Relaxed structures: VPdNi4

In VPdNi4, a fraction x of the Pd atoms was replaced by Au. Every composition used one cell of 24 atoms with 4 of these sites, and the atoms and the lattice relaxed.

VPdNi4 (F-43m), relaxed in r2SCAN (VASP):
{"group": "F-43m", "cell": {"a": 6.53}, "sites": [["Ni", "16e", 0.1252, 0.1252, 0.6252], ["Pd", "4c", 0.25, 0.25, 0.25], ["V", "4a", 0, 0, 0]]}

V4Pd3AuNi16 (P-43m), relaxed in PBEsol (Quantum ESPRESSO):
{"group": "P-43m", "cell": {"a": 6.519}, "sites": [["Au", "1a", 0, 0, 0], ["Ni", "4e", 0.3753, 0.3753, 0.3753], ["Ni", "12i", 0.1253, 0.1253, 0.3762], ["Pd", "3c", 0, 0.5, 0.5], ["V", "4e", 0.2541, 0.2541, 0.7459]]}

V2PdAuNi8 (P-4m2), relaxed in r2SCAN (VASP):
{"group": "P-4m2", "cell": {"a": 4.637, "c": 6.564}, "sites": [["Au", "1c", 0.5, 0.5, 0.5], ["Ni", "4j", 0, 0.2484, 0.6258], ["Ni", "4k", 0.2497, 0.5, 0.8763], ["Pd", "1a", 0, 0, 0], ["V", "2g", 0, 0.5, 0.2407]]}

V4PdAu3Ni16 (P-43m), relaxed in PBEsol (Quantum ESPRESSO):
{"group": "P-43m", "cell": {"a": 6.548}, "sites": [["Au", "3d", 0, 0, 0.5], ["Ni", "4e", 0.1247, 0.1247, 0.8753], ["Ni", "12i", 0.1257, 0.3759, 0.6241], ["Pd", "1b", 0.5, 0.5, 0.5], ["V", "4e", 0.2549, 0.2549, 0.2549]]}

VAuNi4 (F-43m), relaxed in r2SCAN (VASP):
{"group": "F-43m", "cell": {"a": 6.59}, "sites": [["Au", "4c", 0.25, 0.25, 0.25], ["Ni", "16e", 0.1254, 0.1254, 0.6254], ["V", "4a", 0, 0, 0]]}

VAuNi4 (F-43m), relaxed in PBEsol (Quantum ESPRESSO):
{"group": "F-43m", "cell": {"a": 6.562}, "sites": [["Au", "4c", 0.25, 0.25, 0.25], ["Ni", "16e", 0.1254, 0.1254, 0.6254], ["V", "4a", 0, 0, 0]]}
